Relaxed structures: CdTe

One point defect at a time was put into CdTe: Cd vacancy; Te vacancy; Cd-on-Te antisite. The perfect cell has 32 atoms. Its lattice was held, and the atoms relaxed.

A neutral Cd vacancy in CdTe (F-43m), 32-atom cell, spin-polarized, relaxed in LDA (VASP):
{"group": "I-43m", "cell": {"a": 12.847}, "sites": [["Cd", "6b", 0, 0, 0.5], ["Cd", "24g", 0.0059, 0.2443, 0.7557], ["Te", "8c", 0.1106, 0.1106, 0.8894], ["Te", "24g", 0.1261, 0.1261, 0.3738]]}

A neutral Te vacancy in CdTe (F-43m), 32-atom cell, relaxed in LDA (VASP):
{"group": "R3m", "cell": {"a": 18.168, "c": 11.126}, "sites": [["Cd", "3a", 0, 0, 0.6984], ["Cd", "9b", 0.0006, 0.5003, 0.7443], ["Cd", "9b", 0.0844, 0.1689, 0.4166], ["Cd", "9b", 0.1153, 0.0577, 0.0813], ["Cd", "18c", 0.0018, 0.256, 0.7602], ["Te", "9b", 0.0864, 0.1728, 0.6694], ["Te", "9b", 0.1644, 0.0822, 0.3294], ["Te", "9b", 0.1683, 0.3365, 0.3327], ["Te", "18c", 0.0975, 0.4268, 0.6765]]}

A neutral Cd-on-Te antisite in CdTe (F-43m), 32-atom cell, spin-polarized, relaxed in LDA (VASP):
{"group": "I-43m", "cell": {"a": 12.847}, "sites": [["Cd", "2a", 0, 0, 0], ["Cd", "8c", 0.1251, 0.1251, 0.1251], ["Cd", "24g", 0.1245, 0.3748, 0.3748], ["Te", "6b", 0, 0, 0.5], ["Te", "24g", 0.0007, 0.2496, 0.7504]]}
